Relaxed structures: SrMg2CS

One point defect at a time was put into SrMg2CS: S vacancy; S interstitial. The perfect cell has 30 atoms. Its lattice was held, and the atoms relaxed.

SrMg2CS (P3m1), relaxed in PBEsol (VASP):
{"group": "P3m1", "cell": {"a": 3.952, "c": 7.02}, "sites": [["C", "1c", "2/3", "1/3", 0.2762], ["Mg", "1a", 0, 0, 0.3415], ["Mg", "1c", "2/3", "1/3", 0.5887], ["S", "1a", 0, 0, 0.7445], ["Sr", "1b", "1/3", "2/3", 0.0491]]}

A neutral S vacancy in SrMg2CS (P3m1), 30-atom cell, relaxed in PBEsol (VASP):
{"group": "P31m", "cell": {"a": 6.845, "c": 14.039}, "sites": [["C", "3c", 0, 0.6665, 0.6366], ["C", "3c", 0, 0.6674, 0.1389], ["Mg", "1a", 0, 0, 0.1658], ["Mg", "1a", 0, 0, 0.6677], ["Mg", "2b", "1/3", "2/3", 0.1763], ["Mg", "2b", "1/3", "2/3", 0.6708], ["Mg", "3c", 0, 0.6692, 0.7938], ["Mg", "3c", 0, 0.6922, 0.2967], ["S", "1a", 0, 0, 0.8725], ["S", "2b", "1/3", "2/3", 0.3712], ["S", "2b", "1/3", "2/3", 0.8702], ["Sr", "3c", 0, 0.3378, 0.0258], ["Sr", "3c", 0, 0.3386, 0.5232]]}

A neutral S interstitial in SrMg2CS (P3m1), 30-atom cell, relaxed in PBEsol (VASP):
31
Lattice="0 5.9282 3.4226 0 -5.9282 3.4226 14.0392 0 0" pbc="T T T"
S 5.287 -0.058 0.107
Mg 9.345 0.006 0.07
S 12.076 0.008 0.068
Sr 0.197 -1.662 1.034
Sr 7.35 -1.965 1.208
Sr 7.35 1.976 1.227
Sr 0.197 1.977 1.577
S 0.755 -3.954 2.354
Mg 4.51 -3.952 2.355
C 8.881 -3.952 2.355
Mg 11.064 -3.953 2.355
C 2.534 -3.95 2.357
C 1.932 0.001 2.356
Mg 4.143 0.001 2.355
C 8.868 0 2.355
Mg 11.024 0 2.355
C 1.932 3.953 2.356
Mg 4.143 3.952 2.356
C 8.868 3.952 2.355
Mg 11.024 3.952 2.355
S 5.287 1.976 3.429
Mg 2.477 -5.857 3.455
Mg 2.479 -2.044 3.457
Mg 9.346 -1.983 3.492
S 12.075 -1.985 3.491
S 5.285 -1.917 3.53
Mg 9.345 1.976 3.503
S 12.076 1.975 3.506
Mg 2.477 1.976 3.578
Sr 0.194 -0.316 4.455
Sr 7.35 -0.012 4.63
